Orthorhombic Au2Cu3NiGa2 from first principles

This crystal was modelled from Au2Cu3NiSn2 (Amm2; itself made from Cu3Sn by substitution) by replacing Sn by Ga.

Structure relaxed by r2SCAN in our DFT code. Relaxed separately: the hybrid HSE06 (our DFT code), PBEsol (our DFT code) and the hybrid HSE12+SOC (our DFT code).

Computing times, on virtual CPUs of a shared AMD EPYC server
Method | k-points | One run
r2SCAN (our DFT code) | 8×7×7 | 1.7 min on 1 CPU
PBEsol (our DFT code) | 8×7×7 | 89 s on 1 CPU
MS-PBEl (VASP) | 8×7×7 | not given
r2SCAN+rVV10 (our DFT code) | 8×7×7 | 73 s on 1 CPU
HSE06 (our DFT code) | 7×6×6 | 2.1 min on 6 CPUs
HSE12+SOC (our DFT code) | 7×6×6 | 8.8 min on 16 CPUs
One run is the wall time to compute the 8-atom cell from scratch, at fixed geometry with those k-points, plus any analysis of its bands, orbitals and charges, which differs between methods.

The properties listed below are for a state with no moment on Ni. HSE06 tends to make a metal's bands too wide and its moments too large, so a GGA is often nearer to measurement. HSE12+SOC tends to make a metal's bands too wide and its moments too large, so a GGA is often nearer to measurement. HSE12 is a refit of the screened hybrid HSE06, with more exact exchange. The density of states is a broadened average over interpolated bands, and can be 20% or more from the value at the Fermi level itself.

Orthorhombic, Amm2 (No. 38), with a = 4.252 Å, b = 5.439 Å, c = 9.501 Å
Ni 2b (1/2, 0, 0.187)
Cu 4e (1/2, 0.257, 0.410), 2a (0, 0, 0.833)
Ga 2b (1/2, 0, 0.677), 2a (0, 0, 0.328)
Au 4d (0, 0.248, 0.078)

Property | Method and value
Formation energy (eV/atom) | r2SCAN gives −0.073, HSE06 gives −0.116, PBEsol gives −0.113
Volume per atom (Å³) | r2SCAN gives 13.73, HSE06 gives 13.96, PBEsol gives 13.52, HSE12+SOC gives 13.88
Bulk modulus (GPa) | r2SCAN gives 150, PBEsol gives 158
Density of states at E_F (states/eV per atom) | r2SCAN gives 0.34, HSE06 gives 0.27, PBEsol gives 0.36, HSE12+SOC gives 0.24
Shear modulus (GPa) | r2SCAN gives 31, PBEsol gives 35
Debye temperature from elasticity (K) | r2SCAN gives 227, PBEsol gives 240
Highest phonon at Γ (cm⁻¹) | PBEsol gives 226

It has no band gap in r2SCAN. It has none in HSE06 or HSE12+SOC either.

At 0 K, PBEsol finds no imaginary vibration at the zone centre, though the machine-learned potential MACE-MPA-0 finds a vibration that is very soft or unstable.